Orthorhombic TiMoRuPt from first principles

TiMoRuPt was modelled from NbMoRuPt (Ama2; itself made from Mo3Pt by substitution) by replacing Nb by Ti.

r2SCAN: meta-GGA DFT (our DFT code), gave the structure
HSE06: hybrid DFT (our DFT code), relaxed for itself
PBEsol: plane-wave DFT (our DFT code), relaxed for itself
HSEsol+SOC: hybrid DFT (our DFT code), relaxed for itself

Computing times, on virtual CPUs of a shared AMD EPYC server
Method | k-points | One run
r2SCAN (our DFT code) | 8×8×8 | 98 s on 1 CPU
r2SCAN (VASP) | 8×8×8 | not given
PBEsol (our DFT code) | 8×8×8 | 75 s on 1 CPU
r2SCAN+SOC (our DFT code) | 8×8×8 | 2.7 min on 2 CPUs
HSE06 (our DFT code) | 7×7×7 | 52 s on 8 CPUs
HSEsol+SOC (our DFT code) | 7×7×7 | 4.1 min on 16 CPUs
One run is the wall time to compute the 8-atom cell from scratch, at fixed geometry with those k-points, plus any analysis of its bands, orbitals and charges, which differs between methods.

HSE06 tends to make a metal's bands too wide and its moments too large, so a GGA is often nearer to measurement. HSEsol+SOC tends to make a metal's bands too wide and its moments too large, so a GGA is often nearer to measurement. HSEsol is HSE06's screened hybrid on PBEsol in place of PBE. The density of states is a broadened average over interpolated bands, and can be 20% or more from the value at the Fermi level itself.

The crystal is orthorhombic (Ama2). Its primitive cell in extended XYZ format, in Å:
8
Lattice="4.9327 0 0 0 3.5145 3.4766 0 -3.5145 3.4766" pbc="T T T"
Ti 0 0 3.562
Ti 2.466 0 3.562
Mo 3.7 2.656 4.305
Mo 1.233 -2.656 4.305
Ru 3.7 0.912 6.009
Ru 1.233 -0.912 6.009
Pt 3.7 1.709 1.769
Pt 1.233 -1.709 1.769

Formation energy (eV/atom): r2SCAN gives −0.357, HSE06 gives −0.381, PBEsol gives −0.339
Volume per atom (Å³): r2SCAN gives 15.07, HSE06 gives 14.89, PBEsol gives 14.79, HSEsol+SOC gives 14.57
Density of states at E_F (states/eV per atom): r2SCAN gives 0.88, HSE06 gives 0.60, PBEsol gives 0.98, HSEsol+SOC gives 0.60
Highest phonon at Γ (cm⁻¹): PBEsol gives 370

It has no band gap in r2SCAN, and the states at the Fermi level are mainly Ti d, Mo d and Ru d. It has none in HSE06 or HSEsol+SOC either. The machine-learned potential SevenNet-0 disagrees on the highest TO phonon at Γ, giving 269 cm⁻¹.

At 0 K, PBEsol finds it unstable against strain.